Relaxed structures: PtPdGe2

Superlattices of PtPdGe2 and PtNiGe2 were built with (001) interfaces. Each has n planes of Pd and then n of Ni, and n was varied. Indices refer to the conventional cell of the ordered crystal (Pmc21). Each stands free: its atoms and lattice relaxed, so the two kinds of layer share one in-plane lattice. The two pure crystals are given unstrained, in the same structure.

PtPdGe2 (Pmc21), relaxed in LDA (SIESTA):
{"group": "Pmc2_1", "cell": {"a": 3.631, "b": 6.114, "c": 5.699}, "sites": [["Ge", "2a", 0, 0.3369, 0.1844], ["Ge", "2b", 0.5, 0.1657, 0.8164], ["Pd", "2b", 0.5, 0.4411, 0.4948], ["Pt", "2a", 0, 0.0631, 0.5044]]}

Pt2NiPdGe4 (Pm), 1 + 1 superlattice, relaxed in PBE (VASP):
{"group": "Pm", "cell": {"a": 5.705, "b": 3.657, "c": 6.155, "beta": 90.12}, "sites": [["Ge", "1a", 0.3231, 0, 0.348], ["Ge", "1a", 0.7982, 0, 0.654], ["Ge", "1b", 0.1911, 0.5, 0.8272], ["Ge", "1b", 0.6804, 0.5, 0.174], ["Ni", "1b", 0.5023, 0.5, 0.5533], ["Pd", "1b", 0.0056, 0.5, 0.4461], ["Pt", "1a", 0.0017, 0, 0.0615], ["Pt", "1a", 0.4977, 0, 0.9359]]}

Pt2NiPdGe4 (Pm), 1 + 1 superlattice, relaxed in LDA (SIESTA):
{"group": "Pm", "cell": {"a": 5.614, "b": 3.588, "c": 6.021, "beta": 90.07}, "sites": [["Ge", "1a", 0.326, 0, 0.3507], ["Ge", "1a", 0.8016, 0, 0.6521], ["Ge", "1b", 0.1881, 0.5, 0.826], ["Ge", "1b", 0.6766, 0.5, 0.1757], ["Ni", "1b", 0.5047, 0.5, 0.5566], ["Pd", "1b", 0.0084, 0.5, 0.4419], ["Pt", "1a", 0.4954, 0, 0.9336], ["Pt", "1a", 0.9991, 0, 0.0635]]}

Pt2NiPdGe4 (Pm), 2 + 2 superlattice, relaxed in PBE (VASP):
{"group": "Pm", "cell": {"a": 6.162, "b": 3.653, "c": 11.405, "beta": 90.13}, "sites": [["Ge", "1a", 0.346, 0, 0.1033], ["Ge", "1a", 0.3476, 0, 0.586], ["Ge", "1a", 0.6378, 0, 0.3473], ["Ge", "1a", 0.6689, 0, 0.8428], ["Ge", "1b", 0.1654, 0.5, 0.9072], ["Ge", "1b", 0.1825, 0.5, 0.4065], ["Ge", "1b", 0.824, 0.5, 0.1669], ["Ge", "1b", 0.827, 0.5, 0.6478], ["Ni", "1b", 0.4485, 0.5, 0.2518], ["Ni", "1b", 0.5505, 0.5, 0.4952], ["Pd", "1b", 0.445, 0.5, 0.7452], ["Pd", "1b", 0.5562, 0.5, 0.0011], ["Pt", "1a", 0.0614, 0, 0.745], ["Pt", "1a", 0.0654, 0, 0.2539], ["Pt", "1a", 0.9336, 0, 0.4956], ["Pt", "1a", 0.9402, 0, 0.0045]]}

Pt2NiPdGe4 (Pm), 2 + 2 superlattice, relaxed in LDA (SIESTA):
{"group": "Pm", "cell": {"a": 6.027, "b": 3.585, "c": 11.218, "beta": 90.15}, "sites": [["Ge", "1a", 0.3475, 0, 0.1018], ["Ge", "1a", 0.3511, 0, 0.5845], ["Ge", "1a", 0.6356, 0, 0.3454], ["Ge", "1a", 0.667, 0, 0.8416], ["Ge", "1b", 0.1657, 0.5, 0.9085], ["Ge", "1b", 0.1843, 0.5, 0.4084], ["Ge", "1b", 0.8216, 0.5, 0.1686], ["Ge", "1b", 0.8264, 0.5, 0.6493], ["Ni", "1b", 0.4449, 0.5, 0.2506], ["Ni", "1b", 0.5544, 0.5, 0.4939], ["Pd", "1b", 0.4416, 0.5, 0.744], ["Pd", "1b", 0.5591, 0.5, 0.9993], ["Pt", "1a", 0.064, 0, 0.746], ["Pt", "1a", 0.0671, 0, 0.2553], ["Pt", "1a", 0.9318, 0, 0.4963], ["Pt", "1a", 0.9377, 0, 0.0064]]}

PtNiGe2 (Pmc21), relaxed in LDA (SIESTA):
{"group": "Pmc2_1", "cell": {"a": 3.528, "b": 5.942, "c": 5.512}, "sites": [["Ge", "2a", 0, 0.36, 0.187], ["Ge", "2b", 0.5, 0.1847, 0.8194], ["Ni", "2b", 0.5, 0.4445, 0.493], ["Pt", "2a", 0, 0.0694, 0.5006]]}
